Sn3Si5 (I-42m)

This crystal was modelled from Sn (I41/amd) by replacing 62.5% of the Sn by Si in an ordered pattern.

The geometry is from PBEsol (VASP, 450 eV cutoff) under symmetry constraints. Values from the machine-learned potential PET-OMAD-S follow a separate relaxation.

Computing times, on virtual CPUs of a shared server
Method | k-points | One run
PBEsol (VASP) | 7×7×7 | 1.7 min on 1 CPU
LAK (VASP) | 7×7×7 | 3.1 min on 1 CPU
PET-OMAD-S | n/a | under 1 s on 1 CPU
One run is the wall time to compute the 8-atom cell from scratch, at fixed geometry with those k-points, plus any analysis of its bands, orbitals and charges, which differs between methods.

A machine-learned potential finds that this structure, once disturbed, distorts and gains at least 93 meV per atom. The density of states is a broadened average over interpolated bands, and can be 20% or more from the value at the Fermi level itself.

Formation energy (eV/atom): PBEsol gives 0.282, PET-OMAD-S gives 0.283
Volume per atom (Å³): PBEsol gives 19.58, PET-OMAD-S gives 19.62
Density of states within 0.4 eV of E_F (states/eV per atom): PBEsol gives 0.42

It has no band gap in PBEsol, and the states at the Fermi level are mainly Si p and Sn p. The tight-binding model GFN1-xTB disagrees on the volume per atom, giving 18.13 Å³.

At 0 K, PET-OMAD-S finds it unstable, with imaginary vibration at the zone centre (down to 154i cm⁻¹). In PBEsol it is unstable against its elements.

The crystal is tetragonal (I-42m). Its primitive cell in POSCAR format:
Sn3Si5
1.0
0 0 5.8875
-5.1583 0 2.9438
0 -5.1583 -2.9438
Si Sn
5 3
Direct
0.3787 0.0328 0.5
0.5885 0.5 0.9672
0.9115 0.9672 0.5
0.1213 0.5 0.0328
0.25 0.5 0.5
0 0 0
0.5 0 0
0.75 0.5 0.5